Crystal record: SrPtSbAs (Cm)

SrPtSbAs was built from BaPtAs2 (Cmcm) by replacing Ba by Sr, then replacing 50% of the As by Sb in an ordered pattern, then rearranging the Sb and As atoms into a pattern of space group Cm.

Structure relaxed by PBEsol in the program VASP. Relaxed separately: the machine-learned potential PET-OMAD-S.

Computing times, on virtual CPUs of a shared AMD EPYC server
Method | k-points | One run
PBEsol (VASP) | 5×5×4 | 3.5 min on 6 CPUs
r2SCAN (VASP) | 5×5×4 | 5.5 min on 6 CPUs
r2SCAN-L (VASP) | 5×5×4 | 12 min on 6 CPUs
PET-OMAD-S | n/a | under 1 s on 1 CPU
One run is the wall time to compute the 16-atom cell from scratch, at fixed geometry with those k-points, plus any analysis of its bands, orbitals and charges, which differs between methods.

The density of states is a broadened average over interpolated bands, and can be 20% or more from the value at the Fermi level itself. The k-mesh alone can make changes of about 3% in the density of states, so its trend here is hardly resolved.

The crystal is monoclinic (Cm). Its primitive cell in extended XYZ format, in Å:
16
Lattice="4.5553 0.0021 4.8317 -4.5553 -0.0021 4.8317 2.2735 -8.7383 0" pbc="T T T"
Sb -2.269 -0.625 5.932
Sb 2.287 -0.623 6.147
Sb 4.514 -7.996 3.624
Sb 2.264 -4.228 3.624
As -0.007 -7.929 3.624
As 0.001 -4.396 6.04
As 4.556 -4.394 6.039
As -2.262 -4.263 3.624
Sr 2.274 -6.724 1.157
Sr 2.274 -6.724 6.091
Sr 0.047 -1.871 8.455
Sr -0.049 -1.871 3.624
Pt -2.278 -3.256 5.951
Pt 2.277 -3.253 6.128
Pt 4.624 -5.374 3.624
Pt -0.064 -5.458 3.624

Method | Formation energy (eV/atom) | Volume per atom (Å³) | Bulk modulus (GPa) | Density of states within 0.4 eV of E_F (states/eV per atom)
PBEsol | −0.777 | 24.04 | n/a | 0.34
PET-OMAD-S | −0.760 | 24.07 | 73 | n/a

It has no band gap in PBEsol.

At 0 K, PET-OMAD-S finds no imaginary vibration in a supercell of 64 atoms. In PBEsol another ordering, of space group P-1, lies 8 meV/atom lower.